MgNi2O3 (C2/c)

This crystal was modelled from MgNi2O3 (Immm) by rearranging the Mg and Ni atoms into a pattern of space group C2/c.

How was it computed?
We optimised the atoms and lattice with plane-wave HSE06 in VASP, keeping the symmetry. For comparison we relaxed it with r2SCAN (VASP) and the machine-learned potential MACE-MPA-0.

Computing times, on virtual CPUs of a shared Intel Xeon server
Method | k-points | One run
HSE06 (VASP) | 3×3×3 | not given
r2SCAN (VASP) | 8×8×7 | not given
MACE-MPA-0 | n/a | under 1 s on 1 CPU
PBEsol+DMFT (w2dynamics) | 8×8×8 | 18 min on 8 CPUs
One run is the wall time to compute the 12-atom cell from scratch, at fixed geometry with those k-points, plus any analysis of its bands, orbitals and charges, which differs between methods. Semilocal runs correct the energies, forces and stresses of HSE06 (VASP) for a coarse k-mesh, and a single run's time leaves them out. DMFT's k-points and times are for primitive cells, which can have fewer atoms, and one run covers its bands and all the iterations of its loop.

The HSE06 k-mesh is coarse, which can put its gap about 0.1 eV off. Bulk MgNi2O3 (C2/c order) was computed with parallel spins. At its relaxed geometry under PBEsol, the lower of two antiparallel starts ends about 235 meV per magnetic atom lower, so the moment, gap and stability given are not the ground state's. That test may not hold for HSE06, which finds much larger moments.

Where are the atoms?
The crystal is monoclinic, C2/c (No. 15), with a = 5.123 Å, b = 8.894 Å, c = 5.140 Å, β = 109.4°. Its sites are O 8f (0.249, 0.083, 0.500), 4c (1/4, 1/4, 0); Mg 4e (0, 0.085, 3/4); Ni 4e (0, 0.583, 1/4), 4e (0, 0.252, 1/4).

What is known of its stability?
At 0 K, MACE-MPA-0 finds no imaginary vibration at the zone centre. In HSE06 another ordering, of space group C2/m, lies 2 meV/atom lower.

What does the calculation predict?
Property | HSE06 | r2SCAN | MACE-MPA-0
Band gap (eV) | 3.59 | 1.29 | n/a
Formation energy (eV/atom) | −1.958 | −1.784 | n/a
Spin moment per atom (μB) | 0.67 | 0.67 | n/a
Volume per atom (Å³) | 9.20 | 9.16 | 9.64

In HSE06 the conduction edge is mainly Ni d. optPBE-vdW typically makes a semiconductor's gap 1.0 eV too narrow. OptPBE-vdW in the program VASP disagrees on the band gap, giving 0.00 eV. PBEsol in the program VASP disagrees on the band gap, giving 0.00 eV. Dynamical mean-field theory (PBEsol+DMFT in w2dynamics; U = 8.9 eV and J = 0.93 eV on Ni d; a static U of 8 eV on O p) describes the paramagnet at 600 K. Such results depend on U and J, and a gap is typically 0.6 eV off. The paramagnet is an insulator, whose gap is set by a wide band with few states. It has a gap of about 4.7 eV and unscreened d moments of up to 1.9 μB.